Relaxed structures from a DFT study of InP (F-43m) with C on 3.7% of the In sites (7.3×10²⁰ cm⁻³); periodic array of neutral dopants, at the undoped r2SCAN+rVV10 lattice

They can include metastable forms, forms that only their symmetry keeps from distorting, and reference structures, such as a clean host or a free molecule. Many lattices were held, and may come from another functional.

A doped cell (In26CP27, net moment 1 μB), relaxed in r2SCAN on the undoped crystal's lattice:
{"group": "R3m", "cell": {"a": 12.485, "c": 30.583}, "sites": [["C", "3a", 0, 0, 0.0233], ["In", "3a", 0, 0, 0.3346], ["In", "3a", 0, 0, 0.6666], ["In", "9b", 0.1059, 0.2118, 0.886], ["In", "9b", 0.1096, 0.5548, 0.892], ["In", "9b", 0.1101, 0.5551, 0.223], ["In", "9b", 0.2156, 0.1078, 0.1119], ["In", "9b", 0.2219, 0.4437, 0.4419], ["In", "9b", 0.2222, 0.4443, 0.1132], ["In", "18c", 0.0042, 0.3231, 0.9996], ["P", "3a", 0, 0, 0.2517], ["P", "3a", 0, 0, 0.5831], ["P", "3a", 0, 0, 0.9195], ["P", "9b", 0.1089, 0.5545, 0.4685], ["P", "9b", 0.1092, 0.5546, 0.1395], ["P", "9b", 0.1102, 0.5551, 0.8084], ["P", "9b", 0.1723, 0.0862, 0.0282], ["P", "9b", 0.2202, 0.4404, 0.3585], ["P", "9b", 0.2217, 0.1109, 0.3631], ["P", "18c", 0.0015, 0.3294, 0.9164]]}

A doped cell (In26CP27), relaxed in r2SCAN on the undoped crystal's lattice:
{"group": "F-43m", "cell": {"a": 17.657}, "sites": [["C", "4a", 0, 0, 0], ["In", "16e", 0.1668, 0.1668, 0.3332], ["In", "16e", 0.1674, 0.1674, 0.6674], ["In", "24f", 0, 0, 0.3339], ["In", "48h", 0.0002, 0.1623, 0.1623], ["P", "4c", 0.25, 0.25, 0.25], ["P", "16e", 0.0665, 0.0665, 0.9335], ["P", "16e", 0.0837, 0.0837, 0.5837], ["P", "24g", 0.082, 0.25, 0.75], ["P", "48h", 0.0831, 0.0831, 0.2501]]}
